Relaxed structures: BeZn3Te4

In BeZn3Te4, every Be atom was replaced by Cd, Hg or Pb. Each began in the structure of BeZn3Te4, and the atoms and the lattice relaxed within its symmetry.

BeZn3Te4 (I-42m), relaxed in PBEsol (VASP):
{"group": "I-42m", "cell": {"a": 5.955, "c": 11.888}, "sites": [["Be", "2b", 0, 0, 0.5], ["Te", "8i", 0.2364, 0.2364, 0.6195], ["Zn", "2a", 0, 0, 0], ["Zn", "4d", 0, 0.5, 0.25]]}

BeZn3Te4 (I-42m), relaxed in vdW-DF3-opt1 (Quantum ESPRESSO):
{"group": "I-42m", "cell": {"a": 5.948, "c": 11.87}, "sites": [["Be", "2b", 0, 0, 0.5], ["Te", "8i", 0.2363, 0.2363, 0.6196], ["Zn", "2a", 0, 0, 0], ["Zn", "4d", 0, 0.5, 0.25]]}

CdZn3Te4 (I-42m), relaxed in PBEsol (VASP):
{"group": "I-42m", "cell": {"a": 6.177, "c": 12.329}, "sites": [["Cd", "2b", 0, 0, 0.5], ["Te", "8i", 0.2382, 0.2382, 0.1299], ["Zn", "2a", 0, 0, 0], ["Zn", "4d", 0, 0.5, 0.25]]}

CdZn3Te4 (I-42m), relaxed in vdW-DF3-opt1 (Quantum ESPRESSO):
{"group": "I-42m", "cell": {"a": 6.171, "c": 12.315}, "sites": [["Cd", "2b", 0, 0, 0.5], ["Te", "8i", 0.238, 0.238, 0.13], ["Zn", "2a", 0, 0, 0], ["Zn", "4d", 0, 0.5, 0.25]]}

CdZn3Te4 (I-42m), relaxed in HSE06 (VASP):
{"group": "I-42m", "cell": {"a": 6.248, "c": 12.486}, "sites": [["Cd", "2b", 0, 0, 0.5], ["Te", "8i", 0.2387, 0.2387, 0.1297], ["Zn", "2a", 0, 0, 0], ["Zn", "4d", 0, 0.5, 0.25]]}

HgZn3Te4 (I-42m), relaxed in vdW-DF3-opt1 (Quantum ESPRESSO):
{"group": "I-42m", "cell": {"a": 6.176, "c": 12.328}, "sites": [["Hg", "2b", 0, 0, 0.5], ["Te", "8i", 0.2367, 0.2367, 0.1306], ["Zn", "2a", 0, 0, 0], ["Zn", "4d", 0, 0.5, 0.25]]}

HgZn3Te4 (I-42m), relaxed in HSE06 (VASP):
{"group": "I-42m", "cell": {"a": 6.246, "c": 12.485}, "sites": [["Hg", "2b", 0, 0, 0.5], ["Te", "8i", 0.2384, 0.2384, 0.1299], ["Zn", "2a", 0, 0, 0], ["Zn", "4d", 0, 0.5, 0.25]]}

PbZn3Te4 (I-42m), relaxed in vdW-DF3-opt1 (Quantum ESPRESSO):
{"group": "I-42m", "cell": {"a": 6.383, "c": 12.507}, "sites": [["Pb", "2b", 0, 0, 0.5], ["Te", "8i", 0.2194, 0.2194, 0.1385], ["Zn", "2a", 0, 0, 0], ["Zn", "4d", 0, 0.5, 0.25]]}

PbZn3Te4 (I-42m), relaxed in r2SCAN (GPAW):
{"group": "I-42m", "cell": {"a": 6.431, "c": 12.577}, "sites": [["Pb", "2b", 0, 0, 0.5], ["Te", "8i", 0.2193, 0.2193, 0.1385], ["Zn", "2a", 0, 0, 0], ["Zn", "4d", 0, 0.5, 0.25]]}

PbZn3Te4 (I-42m), relaxed in HSE06 (VASP):
{"group": "I-42m", "cell": {"a": 6.459, "c": 12.7}, "sites": [["Pb", "2b", 0, 0, 0.5], ["Te", "8i", 0.2204, 0.2204, 0.1381], ["Zn", "2a", 0, 0, 0], ["Zn", "4d", 0, 0.5, 0.25]]}
